Monoclinic Al5P2As3 from first principles

The starting structure is that of AlAs (F-43m), with 2/5 of the As replaced by P in one ordered arrangement.

How was it computed?
GPAW relaxed the cell in PBEsol, with GPAW's PBE PAW data sets, plane waves to 350 eV, Gaussian smearing of 0.02 eV. That geometry also served for the hybrid HSE03 (VASP) and revPBE+D3(BJ) (VASP). A copy was also relaxed with the machine-learned potential PET-OMAD-S.

Computing times, on virtual CPUs of a shared server
Method | k-points | One run
PBEsol (GPAW) | 7×7×7 | 4.2 min on 2 CPUs
revPBE+D3(BJ) (VASP) | 7×7×7 | not given
HSE03 (VASP) | 4×4×4 | not given
PET-OMAD-S | n/a | under 1 s on 1 CPU
One run is the wall time to compute the 10-atom cell from scratch, at fixed geometry with those k-points, plus any analysis of its bands, orbitals and charges, which differs between methods.

The formation energy's elemental references include orthorhombic P.

What does the calculation predict?
Property | Method and value
Band gap (eV) | PBEsol gives 1.30, HSE03 gives 1.93, revPBE+D3(BJ) gives 1.48
Formation energy (eV/atom) | PBEsol gives −0.486, PET-OMAD-S gives −0.483
Volume per atom (Å³) | PBEsol gives 21.94, PET-OMAD-S gives 21.86
Bulk modulus (GPa) | PET-OMAD-S gives 74
Harmonic-mean hole mass (m_e) | PBEsol gives 0.28, revPBE+D3(BJ) gives 0.29

In PBEsol the gap is indirect; the valence edge is mainly As p.

What is known of its stability?
At 0 K, PET-OMAD-S finds no imaginary vibration in a supercell of 40 atoms.

Where are the atoms?
Monoclinic, Cm (No. 8), with a = 13.132 Å, b = 3.961 Å, c = 9.697 Å, β = 119.5°
Al 2a (0.9997, 0, 0.991), 2a (0.5956, 0, 0.398), 2a (0.1957, 0, 0.801), 2a (0.8056, 0, 0.210), 2a (0.4033, 0, 0.601)
P 2a (0.4010, 0, 0.354), 2a (0.9982, 0, 0.745)
As 2a (0.6004, 0, 0.148), 2a (0.2003, 0, 0.550), 2a (0.8003, 0, 0.953)